Relaxed structures: Ca2P

The amount of O in strained Ca2P was varied, by putting it in place of one P atom in cells of 36, 21 and 12 atoms. In each cell the atoms and the lattice normal to the strained plane relaxed.

Ca2P (R-3m), under -1% of biaxial strain in the (0001) plane, relaxed in PBE (Quantum ESPRESSO):
{"group": "R-3m", "cell": {"a": 4.122, "c": 20.58}, "sites": [["Ca", "6c", 0, 0, 0.2614], ["P", "3a", 0, 0, 0]]}

Ca2P (R-3m), under -1% of biaxial strain in the (0001) plane, relaxed in PBEsol (GPAW):
{"group": "R-3m", "cell": {"a": 4.122, "c": 20.202}, "sites": [["Ca", "6c", 0, 0, 0.2609], ["P", "3a", 0, 0, 0]]}

Ca2P (R-3m), under -1% of biaxial strain in the (0001) plane, relaxed in TPSS (VASP):
{"group": "R-3m", "cell": {"a": 4.122, "c": 20.69}, "sites": [["Ca", "6c", 0, 0, 0.2613], ["P", "3a", 0, 0, 0]]}

Ca2P (R-3m), under -1% of biaxial strain in the (0001) plane, relaxed in PBE+D3(BJ) (CP2K):
{"group": "R-3m", "cell": {"a": 4.122, "c": 19.779}, "sites": [["Ca", "6c", 0, 0, 0.2588], ["P", "3a", 0, 0, 0]]}

O substituting for P in Ca2P (R-3m), under -1% of biaxial strain in the (0001) plane, 8.33% O, relaxed in PBE (Quantum ESPRESSO):
{"group": "C2/m", "cell": {"a": 17.963, "b": 12.366, "c": 13.675, "beta": 128.49}, "sites": [["Ca", "4i", 0.0625, 0, 0.6748], ["Ca", "4i", 0.0656, 0.5, 0.1727], ["Ca", "4i", 0.1655, 0, 0.0602], ["Ca", "4i", 0.1864, 0.5, 0.5766], ["Ca", "8j", 0.0571, 0.1505, 0.1624], ["Ca", "8j", 0.0683, 0.3356, 0.678], ["Ca", "8j", 0.1843, 0.332, 0.0719], ["Ca", "8j", 0.1876, 0.1681, 0.5806], ["O", "2a", 0, 0, 0], ["P", "2d", 0, 0.5, 0.5], ["P", "4g", 0, 0.3263, 0], ["P", "4h", 0, 0.1699, 0.5], ["P", "4i", 0.25, 0, 0.754], ["P", "8j", 0.2426, 0.1622, 0.2417]]}

O substituting for P in Ca2P (R-3m), under -1% of biaxial strain in the (0001) plane, 8.33% O, relaxed in PBE+D3(BJ) (CP2K):
{"group": "C2/m", "cell": {"a": 17.565, "b": 12.366, "c": 13.173, "beta": 126.95}, "sites": [["Ca", "4i", 0.0621, 0, 0.6763], ["Ca", "4i", 0.0644, 0.5, 0.1761], ["Ca", "4i", 0.1655, 0, 0.0558], ["Ca", "4i", 0.1874, 0.5, 0.5749], ["Ca", "8j", 0.0565, 0.1503, 0.1655], ["Ca", "8j", 0.067, 0.3354, 0.6812], ["Ca", "8j", 0.1857, 0.3335, 0.0701], ["Ca", "8j", 0.1878, 0.1689, 0.5761], ["O", "2a", 0, 0, 0], ["P", "2d", 0, 0.5, 0.5], ["P", "4g", 0, 0.3268, 0], ["P", "4h", 0, 0.1706, 0.5], ["P", "4i", 0.2498, 0.5, 0.2485], ["P", "8j", 0.2431, 0.1624, 0.2409]]}

O substituting for P in Ca2P (R-3m), under -1% of biaxial strain in the (0001) plane, 14.3% O, relaxed in PBE (Quantum ESPRESSO):
{"group": "R-3", "cell": {"a": 10.905, "c": 19.915}, "sites": [["Ca", "6c", 0, 0, 0.2581], ["Ca", "18f", 0.0405, 0.2131, 0.9292], ["Ca", "18f", 0.052, 0.2379, 0.4072], ["O", "3a", 0, 0, 0], ["P", "18f", 0.0559, 0.2476, 0.668]]}

O substituting for P in Ca2P (R-3m), under -1% of biaxial strain in the (0001) plane, 14.3% O, relaxed in PBE+D3(BJ) (CP2K):
{"group": "R-3", "cell": {"a": 10.905, "c": 19.211}, "sites": [["Ca", "6c", 0, 0, 0.2596], ["Ca", "18f", 0.0452, 0.2141, 0.9265], ["Ca", "18f", 0.0528, 0.2418, 0.4104], ["O", "3a", 0, 0, 0], ["P", "18f", 0.0555, 0.2481, 0.6645]]}

O substituting for P in Ca2P (R-3m), under -1% of biaxial strain in the (0001) plane, 25% O, relaxed in PBE (Quantum ESPRESSO):
{"group": "R-3m", "cell": {"a": 8.244, "c": 19.503}, "sites": [["Ca", "6c", 0, 0, 0.2554], ["Ca", "18h", 0.0281, 0.514, 0.7381], ["O", "3a", 0, 0, 0], ["P", "9e", 0, 0.5, 0]]}

O substituting for P in Ca2P (R-3m), under -1% of biaxial strain in the (0001) plane, 25% O, relaxed in PBEsol (GPAW):
{"group": "R-3m", "cell": {"a": 8.244, "c": 19.097}, "sites": [["Ca", "6c", 0, 0, 0.2555], ["Ca", "18h", 0.03, 0.515, 0.7385], ["O", "3a", 0, 0, 0], ["P", "9e", 0, 0.5, 0]]}

O substituting for P in Ca2P (R-3m), under -1% of biaxial strain in the (0001) plane, 25% O, relaxed in TPSS (VASP):
{"group": "R-3m", "cell": {"a": 8.244, "c": 19.585}, "sites": [["Ca", "6c", 0, 0, 0.2553], ["Ca", "18h", 0.0282, 0.5141, 0.7382], ["O", "3a", 0, 0, 0], ["P", "9e", 0, 0.5, 0]]}

O substituting for P in Ca2P (R-3m), under -1% of biaxial strain in the (0001) plane, 25% O, relaxed in PBE+D3(BJ) (CP2K):
{"group": "R-3m", "cell": {"a": 8.244, "c": 18.892}, "sites": [["Ca", "6c", 0, 0, 0.2545], ["Ca", "18h", 0.0292, 0.5146, 0.7404], ["O", "3a", 0, 0, 0], ["P", "9e", 0, 0.5, 0]]}
